Relaxed structures: Sr2SiO4

In Sr2SiO4, a fraction x of the Si atoms was replaced by Ge. Every composition used one cell of 28 atoms with 4 of these sites, and the atoms and the lattice relaxed.

Sr2SiO4 (P21/c), relaxed in HSE06 (VASP):
{"group": "P2_1/c", "cell": {"a": 5.699, "b": 7.099, "c": 11.016, "beta": 117.72}, "sites": [["O", "4e", 0.1553, 0.1765, 0.1401], ["O", "4e", 0.2496, 0.181, 0.9304], ["O", "4e", 0.2871, 0.5031, 0.068], ["O", "4e", 0.346, 0.7349, 0.3201], ["Si", "4e", 0.3404, 0.2211, 0.5814], ["Sr", "4e", 0.0276, 0.001, 0.3021], ["Sr", "4e", 0.3115, 0.6594, 0.5756]]}

Sr2SiO4 (P21/c), relaxed in PBEsol (Quantum ESPRESSO):
{"group": "P2_1/c", "cell": {"a": 5.646, "b": 7.046, "c": 10.917, "beta": 117.65}, "sites": [["O", "4e", 0.1521, 0.1756, 0.1403], ["O", "4e", 0.2467, 0.1806, 0.9282], ["O", "4e", 0.2877, 0.5063, 0.0688], ["O", "4e", 0.3433, 0.7331, 0.3201], ["Si", "4e", 0.34, 0.2207, 0.5812], ["Sr", "4e", 0.0279, 0.0001, 0.3026], ["Sr", "4e", 0.3114, 0.6572, 0.5756]]}

Sr8Si3GeO16 (P1), relaxed in PBEsol (Quantum ESPRESSO):
28
Lattice="5.6885 -0.0033 0.0322 -0.0041 7.0811 -0.0005 -5.0987 0.0022 9.6874" pbc="T T T"
O 1.286 3.568 0.679
O 3.905 5.811 0.714
Sr 1.396 5.951 0.739
Si 1.546 1.97 0.796
O 0.189 1.225 1.364
O 2.839 1.671 1.763
Sr 4.542 3.564 1.935
Sr -1.387 7.077 2.906
O 0.324 5.225 3.083
O 2.964 4.814 3.495
O -0.718 2.329 4.093
Sr 1.77 2.443 4.076
Si 1.595 5.539 4.072
O 1.816 0.061 4.219
Sr -1.191 4.621 5.55
O 1.327 4.823 5.541
O -1.34 6.928 5.465
Ge -1.033 1.541 5.656
O -2.508 2.367 6.171
O 0.292 1.824 6.763
Sr 1.975 7.052 6.805
Sr -3.951 3.549 7.793
O -2.22 5.409 7.962
O 0.44 5.836 8.373
Si -0.931 5.105 8.924
Sr -0.766 1.115 9.047
O -3.278 1.277 9.01
O -0.686 3.508 9.073

Sr8Si3GeO16 (P1), relaxed in r2SCAN (VASP):
28
Lattice="5.726 -0.0031 0.0194 -0.0038 7.1357 0.0008 -5.1546 0.0039 9.7751" pbc="T T T"
O 1.303 3.579 0.694
O 3.955 5.849 0.702
Si 1.551 1.982 0.801
Sr 1.409 5.993 0.754
O 0.197 1.246 1.38
O 2.847 1.669 1.753
Sr 4.558 3.589 1.942
Sr -1.395 7.129 2.932
O 0.324 5.249 3.13
O 2.963 4.861 3.51
O -0.758 2.339 4.134
Sr 1.765 2.458 4.098
Si 1.601 5.578 4.102
O 1.81 0.045 4.236
O -1.35 6.995 5.524
Sr -1.205 4.659 5.608
O 1.35 4.867 5.574
Ge -1.057 1.556 5.701
O -2.527 2.372 6.235
O 0.276 1.86 6.789
Sr 1.968 7.112 6.857
Sr -3.986 3.583 7.863
O -2.249 5.469 8.052
O 0.41 5.875 8.431
Si -0.954 5.152 8.997
Sr -0.797 1.132 9.106
O -3.346 1.296 9.1
O -0.72 3.555 9.133

Sr4SiGeO8 (Pc), relaxed in PBEsol (Quantum ESPRESSO):
{"group": "Pc", "cell": {"a": 5.737, "b": 7.116, "c": 10.956, "beta": 117.16}, "sites": [["Ge", "2a", 0.6544, 0.4694, 0.9177], ["O", "2a", 0.156, 0.0703, 0.6401], ["O", "2a", 0.2577, 0.0697, 0.4305], ["O", "2a", 0.2875, 0.2571, 0.0644], ["O", "2a", 0.321, 0.4941, 0.3067], ["O", "2a", 0.6553, 0.0091, 0.6813], ["O", "2a", 0.7294, 0.2316, 0.9357], ["O", "2a", 0.7392, 0.4198, 0.5779], ["O", "2a", 0.8611, 0.4122, 0.3627], ["Si", "2a", 0.3436, 0.0322, 0.0813], ["Sr", "2a", 0.0224, 0.243, 0.8015], ["Sr", "2a", 0.3015, 0.4048, 0.5732], ["Sr", "2a", 0.6939, 0.0945, 0.4284], ["Sr", "2a", 0.9771, 0.2475, 0.1986]]}

Sr4SiGeO8 (Pc), relaxed in r2SCAN (VASP):
{"group": "Pc", "cell": {"a": 5.773, "b": 7.17, "c": 11.062, "beta": 117.33}, "sites": [["Ge", "2a", 0.6556, 0.4694, 0.9179], ["O", "2a", 0.1587, 0.0695, 0.6407], ["O", "2a", 0.2542, 0.0686, 0.4314], ["O", "2a", 0.2896, 0.2546, 0.0657], ["O", "2a", 0.3242, 0.4915, 0.309], ["O", "2a", 0.6525, 0.0113, 0.6792], ["O", "2a", 0.7264, 0.2331, 0.9345], ["O", "2a", 0.7429, 0.4215, 0.577], ["O", "2a", 0.859, 0.4142, 0.3621], ["Si", "2a", 0.3428, 0.0315, 0.0813], ["Sr", "2a", 0.0234, 0.2436, 0.8014], ["Sr", "2a", 0.3036, 0.4056, 0.5742], ["Sr", "2a", 0.6914, 0.0946, 0.4269], ["Sr", "2a", 0.9756, 0.247, 0.1986]]}

Sr8SiGe3O16 (P1), relaxed in PBEsol (Quantum ESPRESSO):
28
Lattice="5.7734 -0.0034 0.0711 -0.0043 7.1473 0.001 -5.1092 0.0044 9.7321" pbc="T T T"
O 1.33 3.608 0.653
Sr 1.379 6.026 0.731
Si 1.588 2.009 0.815
O 3.865 5.941 0.802
O 0.215 1.27 1.373
O 2.872 1.734 1.81
Sr 4.642 3.576 1.998
Sr -1.412 0.038 2.908
O 0.294 5.344 2.987
O 3.097 4.769 3.572
O -0.662 2.356 4.142
Ge 1.624 5.6 4.114
Sr 1.833 2.481 4.16
O 1.94 0.151 4.319
O -1.283 6.987 5.456
Sr -1.215 4.649 5.573
Ge -0.989 1.537 5.694
O 1.285 4.787 5.66
O -2.48 2.353 6.21
O 0.328 1.799 6.824
Sr 2.07 7.145 6.888
Sr -3.979 3.539 7.818
O -2.259 5.393 7.882
O 0.57 5.979 8.474
Ge -0.909 5.145 8.978
Sr -0.71 1.116 9.147
O -3.226 1.289 9.084
O -0.569 3.455 9.185

Sr8SiGe3O16 (P1), relaxed in r2SCAN (VASP):
28
Lattice="5.8106 -0.0033 0.0588 -0.0042 7.2012 0.0021 -5.1638 0.0059 9.8193" pbc="T T T"
O 1.344 3.618 0.67
Sr 1.393 6.065 0.745
Si 1.593 2.019 0.819
O 3.912 5.973 0.794
O 0.226 1.284 1.387
O 2.881 1.732 1.8
Sr 4.659 3.601 2.002
Sr -1.422 0.036 2.935
O 0.294 5.366 3.034
O 3.098 4.816 3.589
Ge 1.63 5.641 4.144
O -0.7 2.365 4.181
Sr 1.828 2.499 4.177
O 1.935 0.14 4.334
O -1.3 7.057 5.518
Sr -1.228 4.689 5.63
Ge -1.014 1.555 5.738
O 1.304 4.837 5.696
O -2.498 2.367 6.269
Sr 2.067 0.003 6.935
O 0.312 1.832 6.851
Sr -4.016 3.571 7.889
O -2.285 5.452 7.972
O 0.545 6.016 8.535
Ge -0.929 5.188 9.052
Sr -0.739 1.127 9.207
O -3.289 1.309 9.172
O -0.601 3.495 9.245

Sr2GeO4 (P21/c), relaxed in HSE06 (VASP):
{"group": "P2_1/c", "cell": {"a": 5.866, "b": 7.231, "c": 11.11, "beta": 116.89}, "sites": [["Ge", "4e", 0.3481, 0.2173, 0.5824], ["O", "4e", 0.1449, 0.1691, 0.1372], ["O", "4e", 0.2708, 0.1702, 0.9269], ["O", "4e", 0.2733, 0.5156, 0.0592], ["O", "4e", 0.3276, 0.7499, 0.8065], ["Sr", "4e", 0.0184, 0.0035, 0.2993], ["Sr", "4e", 0.2975, 0.6556, 0.5699]]}
